Relaxed structures: BiSb3Se2Te4

Biaxial strain was applied to BiSb3Se2Te4 in the (0001) plane. Positive strain is tensile. The atoms and the rest of the lattice relaxed, so that the only stress is the imposed one.

BiSb3Se2Te4 (R3m), relaxed in PBE+D3(BJ) (VASP):
{"group": "R3m", "cell": {"a": 4.216, "c": 58.829}, "sites": [["Bi", "3a", 0, 0, 0.947], ["Sb", "3a", 0, 0, 0.0539], ["Sb", "3a", 0, 0, 0.4468], ["Sb", "3a", 0, 0, 0.552], ["Se", "3a", 0, 0, 0.2486], ["Se", "3a", 0, 0, 0.7504], ["Te", "3a", 0, 0, 0.143], ["Te", "3a", 0, 0, 0.3577], ["Te", "3a", 0, 0, 0.6447], ["Te", "3a", 0, 0, 0.8559]]}

BiSb3Se2Te4 (R3m), -1.5% biaxial strain in the (0001) plane, relaxed in PBE+D3(BJ) (VASP):
{"group": "Cm", "cell": {"a": 7.192, "b": 4.151, "c": 20.078, "beta": 96.85}, "sites": [["Bi", "2a", 0.053, 0, 0.159], ["Sb", "2a", 0.0532, 0.5, 0.6597], ["Sb", "2a", 0.4461, 0.5, 0.8383], ["Sb", "2a", 0.4479, 0, 0.3437], ["Se", "2a", 0.2496, 0, 0.7489], ["Se", "2a", 0.2514, 0.5, 0.2542], ["Te", "2a", 0.1422, 0.5, 0.9268], ["Te", "2a", 0.144, 0, 0.4321], ["Te", "2a", 0.3554, 0, 0.0662], ["Te", "2a", 0.357, 0.5, 0.5712]]}

BiSb3Se2Te4 (R3m), -3% biaxial strain in the (0001) plane, relaxed in PBE+D3(BJ) (VASP):
{"group": "Cm", "cell": {"a": 7.083, "b": 4.088, "c": 20.39, "beta": 96.64}, "sites": [["Bi", "2a", 0.0529, 0, 0.159], ["Sb", "2a", 0.0533, 0.5, 0.6597], ["Sb", "2a", 0.4461, 0.5, 0.8383], ["Sb", "2a", 0.4478, 0, 0.3437], ["Se", "2a", 0.2497, 0, 0.7489], ["Se", "2a", 0.2514, 0.5, 0.2542], ["Te", "2a", 0.1423, 0.5, 0.9267], ["Te", "2a", 0.144, 0, 0.432], ["Te", "2a", 0.3554, 0, 0.0662], ["Te", "2a", 0.3571, 0.5, 0.5712]]}

BiSb3Se2Te4 (R3m), -4.5% biaxial strain in the (0001) plane, relaxed in PBE+D3(BJ) (VASP):
{"group": "Cm", "cell": {"a": 6.973, "b": 4.025, "c": 20.686, "beta": 96.44}, "sites": [["Bi", "2a", 0.0529, 0, 0.1588], ["Sb", "2a", 0.0533, 0.5, 0.6596], ["Sb", "2a", 0.4462, 0.5, 0.8385], ["Sb", "2a", 0.4478, 0, 0.3437], ["Se", "2a", 0.2497, 0, 0.749], ["Se", "2a", 0.2514, 0.5, 0.2542], ["Te", "2a", 0.1423, 0.5, 0.9269], ["Te", "2a", 0.1439, 0, 0.4321], ["Te", "2a", 0.3553, 0, 0.066], ["Te", "2a", 0.3571, 0.5, 0.5711]]}

BiSb3Se2Te4 (R3m), -4.5% biaxial strain in the (0001) plane, other dimensions held, relaxed in PBE+D3(BJ) (VASP):
{"group": "Cm", "cell": {"a": 6.973, "b": 4.025, "c": 19.74, "beta": 96.74}, "sites": [["Bi", "2a", 0.0524, 0, 0.1572], ["Sb", "2a", 0.0527, 0.5, 0.6582], ["Sb", "2a", 0.4466, 0.5, 0.8399], ["Sb", "2a", 0.4485, 0, 0.3454], ["Se", "2a", 0.2497, 0, 0.749], ["Se", "2a", 0.2515, 0.5, 0.2544], ["Te", "2a", 0.1438, 0.5, 0.9314], ["Te", "2a", 0.1456, 0, 0.4368], ["Te", "2a", 0.3537, 0, 0.061], ["Te", "2a", 0.3556, 0.5, 0.5667]]}
